Crystal record: CdScPdNi (P-43m)

This crystal was modelled from MgScPdNi (F-43m) by replacing Mg by Cd, then rearranging the Cd and Sc atoms into a pattern of space group P-43m.

How was it computed?
We optimised the atoms and lattice with plane-wave r2SCAN in VASP, keeping the symmetry. For comparison we relaxed it with PBEsol (VASP) and the machine-learned potential PET-OMat-S.

Computing times, on virtual CPUs of a shared Intel Xeon server
Method | k-points | One run
r2SCAN (VASP) | 5×5×5 | 2.9 min on 6 CPUs
PBEsol (VASP) | 5×5×5 | 2.2 min on 2 CPUs
OFR2 (VASP) | 5×5×5 | 94 s on 8 CPUs
PET-OMat-S | n/a | under 1 s on 1 CPU
One run is the wall time to compute the 16-atom cell from scratch, at fixed geometry with those k-points, plus any analysis of its bands, orbitals and charges, which differs between methods.

The properties listed below are for a state with no moment on Ni. The density of states is a broadened average over interpolated bands, and can be 20% or more from the value at the Fermi level itself.

Where are the atoms?
The crystal is cubic (P-43m). Its primitive cell in extended XYZ format, in Å:
16
Lattice="0 0 -6.3985 0 -6.3985 0 -6.3985 0 0" pbc="T T T"
Cd -3.199 -3.199 -3.199
Cd 0 0 -3.199
Cd 0 -3.199 0
Cd 0 -3.199 -3.199
Sc -3.199 0 0
Sc 0 0 0
Sc -3.199 -3.199 0
Sc -3.199 0 -3.199
Ni -1.627 -1.572 -1.572
Ni -4.772 -4.826 -1.572
Ni -4.772 -1.572 -4.826
Ni -1.627 -4.826 -4.826
Pd -4.773 -4.825 -4.825
Pd -1.626 -1.573 -4.825
Pd -1.626 -4.825 -1.573
Pd -4.773 -1.573 -1.573

What does the calculation predict?
Method | Formation energy (eV/atom) | Volume per atom (Å³) | Bulk modulus (GPa) | Density of states within 0.4 eV of E_F (states/eV per atom)
r2SCAN | −0.474 | 16.37 | n/a | 0.54
PBEsol | −0.473 | 15.96 | n/a | 0.56
PET-OMat-S | −0.469 | 16.76 | 106 | n/a

It has no band gap in r2SCAN.

What is known of its stability?
At 0 K, PET-OMat-S finds no imaginary vibration at the zone centre. In r2SCAN another ordering, of space group F-43m, lies 18 meV/atom lower.